Computed properties of NaYZr2O6 (Pmm2)

This crystal was modelled from KLaZr2O6 (Pmm2; itself made from BaTiO3 by substitution) by replacing K by Na, then replacing La by Y.

Method
We optimised the atoms and lattice with plane-wave PBEsol in VASP, keeping the symmetry. We then ran r2SCAN (VASP) on the result. For comparison we relaxed it with the machine-learned potential SevenNet-l3i5.

Computing times, on virtual CPUs of a shared server
Method | k-points | One run
PBEsol (VASP) | 7×3×6 | 3.1 min on 1 CPU
r2SCAN (VASP) | 7×3×6 | 8 min on 1 CPU
SevenNet-l3i5 | n/a | under 1 s on 1 CPU
One run is the wall time to compute the 10-atom cell from scratch, at fixed geometry with those k-points, plus any analysis of its bands, orbitals and charges, which differs between methods.

The cell's proportions changed by 32% as it relaxed. A machine-learned potential finds that this structure, once disturbed, distorts and gains at least 85 meV per atom.

Structure
The crystal is orthorhombic (Pmm2). Its primitive cell in POSCAR format:
NaYZr2O6
1.0
3.698 0 0
0 7.9752 0
0 0 4.9526
O Na Zr Y
6 1 2 1
Direct
0.5 0.7385 0.0403
0 0 0.9046
0 0.6801 0.4925
0.5 0.2615 0.0403
0 0.5 0.022
0 0.3199 0.4925
0.5 0 0.2426
0 0.7448 0.8703
0 0.2552 0.8703
0.5 0.5 0.3046

Na has 4 O at 2.31 to 2.49 Å; Y has 8 O at 2.31 to 2.52 Å; Zr has 5 O at 1.94 to 2.09 Å.

Properties
Property | Method and value
Band gap (eV) | PBEsol gives 3.46, r2SCAN gives 4.04
Formation energy (eV/atom) | PBEsol gives −3.197, SevenNet-l3i5 gives −3.049
Volume per atom (Å³) | PBEsol gives 14.61, SevenNet-l3i5 gives 15.43
Bulk modulus (GPa) | SevenNet-l3i5 gives 84
Harmonic-mean electron mass (m_e) | PBEsol gives 0.514

In PBEsol the gap is nearly direct; the valence edge is mainly O p.

Stability
At 0 K, SevenNet-l3i5 finds it unstable, with imaginary vibration in a supercell of 40 atoms (down to 63i cm⁻¹).